Computed properties of Ta2TiWN2 (P21/m)

This crystal was modelled from TaMoN (P4/nmm) by making a 2 + 2 superlattice of Mo and W (100) planes, then replacing Mo by Ti.

We optimised the atoms and lattice with plane-wave r2SCAN in VASP, keeping the symmetry. For comparison we relaxed it with PBEsol (VASP) and the machine-learned potential SevenNet-0.

Computing times, on virtual CPUs of a shared Intel Xeon server
Method | k-points | One run
r2SCAN (VASP) | 10×5×4 | 3 min on 6 CPUs
PBEsol (VASP) | 10×5×4 | 2.2 min on 4 CPUs
SevenNet-0 | n/a | under 1 s on 1 CPU
One run is the wall time to compute the 12-atom cell from scratch, at fixed geometry with those k-points, plus any analysis of its bands, orbitals and charges, which differs between methods.

The density of states is a broadened average over interpolated bands, and can be 20% or more from the value at the Fermi level itself.

{"space_group": "P21/m (No. 11)", "abc_angstrom": [6.215, 3.099, 7.776], "angles": [90, 90.63, 90], "sites": [["N", "2e", 0.6284, 0.75, 0.1191], ["N", "2e", 0.1255, 0.75, 0.1283], ["W", "2e", 0.3794, 0.25, 0.599], ["Ti", "2e", 0.1307, 0.75, 0.4087], ["Ta", "2e", 0.3809, 0.25, 0.1683], ["Ta", "2e", 0.8769, 0.25, 0.1666]]}

Formation energy (eV/atom): r2SCAN gives −0.894, PBEsol gives −0.909, SevenNet-0 gives −0.806
Volume per atom (Å³): r2SCAN gives 12.48, PBEsol gives 12.26, SevenNet-0 gives 12.68
Bulk modulus (GPa): SevenNet-0 gives 254
Density of states within 0.4 eV of E_F (states/eV per atom): r2SCAN gives 0.42, PBEsol gives 0.48

It has no band gap in r2SCAN, and the states at the Fermi level are mainly Ti d and Ta d.

At 0 K, SevenNet-0 finds no imaginary vibration in a supercell of 24 atoms.